Crystal record: Dy2FeCo2Ga9 (Cmcm)

The starting structure is that of Sm2Co3Ga9 (Cmcm), with Sm replaced by Dy, and the Co on one of its sites replaced by Fe.

Method
VASP relaxed the atoms and the lattice in PBE, with PBE PAW potentials (Fe_pv, Co, Ga_d, Dy_3), a 520 eV cutoff, Gaussian smearing of 0.1 eV and 4×4×3 k-points along the computed cell's own vectors. The spins are collinear and spin–orbit coupling is left out, so no moment has an orbital part. An atom's moment is the part within a sphere round it, so the atoms' moments needn't add up to the cell's. In a test, such moments on V to Ni lay typically 0.2 to 0.4 μB from measured ordered moments. In a test, a search of spin orders like the one below ended with antiparallel spins for three in four known antiferromagnets, and with parallel ones for seven in eight ferromagnets.

Computing times, on virtual CPUs of a shared server
Method | k-points | Work | Runs | Total CPU time
PBE (VASP) | 4×4×3 | 1 cell of 28 atoms, relaxed | 3 | 5.5 h
A total includes any relaxation, mostly from another method's geometry, and further runs for band edges, spin states, other properties or references, whose cells and meshes can differ.

The 4f electrons of Dy are frozen in the core, as in Dy³⁺, so no computed moment includes theirs. By Hund's rules the free ion has 10 μB, from spin and orbit together, and a crystal's field can lower that. The PBE formation energy is against the pure elements, each relaxed by the same method, and has no fitted corrections. In a test on known compounds, such values lay typically 0.05 eV per atom from measured enthalpies, and over 0.18 in one case of ten. It doesn't show whether the crystal is stable against other compounds.

Structure
The crystal is orthorhombic, Cmcm (No. 63), with a = 12.675 Å, b = 7.435 Å, c = 9.474 Å. These and the sites are of the conventional cell, and the computed one has 28 atoms.

Element | Site | Position | Spin moment in PBE, without the 4f electrons of Dy (μB)
Fe | 4b | 0, 1/2, 0 | 1.16
Co | 8e | 0.1714, 0, 0 | −0.05
Ga | 8g | 0.1082, 0.0547, 1/4 | 0.00
Ga | 4c | 0, 0.3747, 1/4 | −0.02
Ga | 8f | 0, 0.1649, 0.5568 | 0.00
Ga | 16h | 0.1673, 0.3307, 0.0717 | 0.00
Dy | 8g | 0.3383, 0.1643, 1/4 | −0.01

Results
Net spin moment of the 28-atom cell, without the 4f electrons of Dy: PBE gives 2.08 μB
Formation energy: PBE gives −0.442 eV/atom
Volume: PBE gives 15.94 Å³ per atom

In PBE the state given has parallel spins, and no gap or one of under 0.1 eV. Its spins started with sizes of 3 μB on Fe and 2.5 μB on Co. The crystal was first relaxed from a start with parallel spins, and one other pattern of signs was then tried at that geometry. The first state is the one given. The other had antiparallel spins that cancel, and lay 18 meV per atom of Fe above it. An order that wasn't tried may lie lower. The relaxation kept the symmetry of the atoms and their starting spins. Any distortions of under 0.02 Å were then averaged out.